Relaxed structures: MnRu4Ge3

In MnRu4Ge3, one Ge atom in 12 (14-fold site) was replaced by Al or Sb. All runs used one cell of 32 atoms, in which the atoms and the lattice relaxed.

Al substituting for Ge (14-fold site) in MnRu4Ge3 (I4/mmm), 1 in 12, spin-polarized, relaxed in PBEsol:
{"group": "I4mm", "cell": {"a": 5.962, "c": 23.811}, "sites": [["Al", "2a", 0, 0, 0.126], ["Ge", "2a", 0, 0, 0.0019], ["Ge", "2a", 0, 0, 0.3732], ["Ge", "2a", 0, 0, 0.4994], ["Ge", "2a", 0, 0, 0.6272], ["Ge", "2a", 0, 0, 0.873], ["Ge", "4b", 0, 0.5, 0.1232], ["Ge", "4b", 0, 0.5, 0.2499], ["Ge", "4b", 0, 0.5, 0.3771], ["Mn", "2a", 0, 0, 0.2487], ["Mn", "2a", 0, 0, 0.7498], ["Mn", "4b", 0, 0.5, 0.0003], ["Ru", "8c", 0.2474, 0.2474, 0.5627], ["Ru", "8c", 0.2488, 0.2488, 0.6874], ["Ru", "8c", 0.2494, 0.2494, 0.9373], ["Ru", "8c", 0.2497, 0.2497, 0.3126]]}

Sb substituting for Ge (14-fold site) in MnRu4Ge3 (I4/mmm), 1 in 12, spin-polarized, relaxed in PBEsol:
{"group": "I4mm", "cell": {"a": 6.003, "c": 23.97}, "sites": [["Ge", "2a", 0, 0, 0.3727], ["Ge", "2a", 0, 0, 0.4981], ["Ge", "2a", 0, 0, 0.627], ["Ge", "2a", 0, 0, 0.8726], ["Ge", "2a", 0, 0, 0.9986], ["Ge", "4b", 0, 0.5, 0.1226], ["Ge", "4b", 0, 0.5, 0.2508], ["Ge", "4b", 0, 0.5, 0.3772], ["Mn", "2a", 0, 0, 0.2514], ["Mn", "2a", 0, 0, 0.7522], ["Mn", "4b", 0, 0.5, 0.499], ["Ru", "8c", 0.2452, 0.2452, 0.6887], ["Ru", "8c", 0.246, 0.246, 0.5615], ["Ru", "8c", 0.2497, 0.2497, 0.3135], ["Ru", "8c", 0.2498, 0.2498, 0.4367], ["Sb", "2a", 0, 0, 0.127]]}
